Relaxed structures: ScInGa2O6

Shear strain was applied to ScInGa2O6 between [1-100] and [11-20]. The strain is the decrease of the right angle between them, in hundredths of a radian. Only the atoms relaxed in the strained cells.

ScInGa2O6 (R3), +1.5% shear strain between [1-100] and [11-20], relaxed in PBEsol (VASP):
10
Lattice="-1.4875 2.599 -4.595 3.0141 0.0226 -4.595 -1.5267 -2.6216 -4.595" pbc="T T T"
In 0.005 0.005 -11.892
Ga 0.004 -0.006 -8.911
O -0.275 -1.712 -8.031
O 1.611 0.644 -8.022
O -1.342 1.068 -8.022
O 1.621 -1.018 -5.702
O -1.712 -0.909 -5.697
O 0.095 1.928 -5.701
Sc -0.004 0.006 -4.96
Ga -0.004 -0.006 -1.988

ScInGa2O6 (R3), +3% shear strain between [1-100] and [11-20], relaxed in PBEsol (VASP):
10
Lattice="-1.4679 2.5877 -4.595 3.0141 0.0452 -4.595 -1.5462 -2.6329 -4.595" pbc="T T T"
In 0.01 0.011 -11.891
Ga 0.007 -0.011 -8.911
O -0.29 -1.715 -8.037
O 1.613 0.658 -8.019
O -1.333 1.057 -8.02
O 1.614 -1.006 -5.704
O -1.716 -0.924 -5.694
O 0.112 1.93 -5.702
Sc -0.008 0.012 -4.959
Ga -0.008 -0.012 -1.988

ScInGa2O6 (R3), +4.5% shear strain between [1-100] and [11-20], relaxed in PBEsol (VASP):
10
Lattice="-1.4483 2.5764 -4.595 3.0141 0.0678 -4.595 -1.5658 -2.6442 -4.595" pbc="T T T"
In 0.015 0.016 -11.891
Ga 0.01 -0.017 -8.911
O -0.306 -1.718 -8.042
O 1.616 0.672 -8.016
O -1.325 1.046 -8.018
O 1.606 -0.993 -5.706
O -1.721 -0.938 -5.691
O 0.128 1.931 -5.703
Sc -0.012 0.019 -4.959
Ga -0.012 -0.017 -1.988
